Relaxed structures: Mn2FeGe

The outermost plane of Mn on both faces of a (110) film of Mn2FeGe was replaced by V or Re. The film has 16 atoms in its cell. They relaxed, at the in-plane lattice that an earlier step gave it.

A (110) film of Mn2FeGe, about 8 Å thick, spin-polarized, relaxed in PBEsol (doubtful):
16
Lattice="5.6326 0 0 0 3.9828 0 0 0 18.9742" pbc="T T F"
Ge 1.374 0 6.332
Mn 2.793 1.991 6.434
Mn 4.33 0 6.496
Fe 5.594 1.991 6.657
Mn 5.626 0 8.44
Fe 2.828 0 8.46
Mn 1.442 1.991 8.528
Ge 4.176 1.991 8.529
Ge 1.36 0 10.445
Mn 4.258 0 10.446
Fe 0.011 1.991 10.514
Mn 2.81 1.991 10.534
Fe 2.778 0 12.317
Mn 5.61 0 12.54
Mn 1.514 1.991 12.478
Ge 4.191 1.991 12.642

A (110) film of Mn2FeGe, about 8 Å thick, with V for the outermost Mn, spin-polarized, relaxed in PBEsol:
16
Lattice="5.6326 0 0 0 3.9828 0 0 0 19.3097" pbc="T T F"
Ge 1.297 0 6.383
V 2.747 1.991 6.609
V 4.321 0 6.698
Fe 0.015 1.991 6.788
Fe 2.832 0 8.549
Mn 0.03 0 8.631
Mn 1.426 1.991 8.704
Ge 4.231 1.991 8.704
Ge 1.414 0 10.606
Mn 4.242 0 10.605
Mn 2.847 1.991 10.679
Fe 0.016 1.991 10.761
Fe 2.831 0 12.521
V 1.505 1.991 12.611
V 5.563 0 12.701
Ge 4.113 1.991 12.926

A (110) film of Mn2FeGe, about 8 Å thick, with Re for the outermost Mn, spin-polarized, relaxed in PBEsol (doubtful):
16
Lattice="5.6326 0 0 0 3.9828 0 0 0 19.3097" pbc="T T F"
Ge 1.239 0 6.067
Fe 0.033 1.991 6.645
Re 2.707 1.991 6.587
Re 4.268 0 6.655
Mn 0.08 0 8.589
Fe 2.849 0 8.579
Mn 1.438 1.991 8.674
Ge 4.282 1.991 8.704
Ge 1.466 0 10.606
Mn 4.255 0 10.636
Fe 0.033 1.991 10.731
Mn 2.896 1.991 10.721
Fe 2.85 0 12.664
Re 5.524 0 12.722
Re 1.452 1.991 12.655
Ge 4.056 1.991 13.242
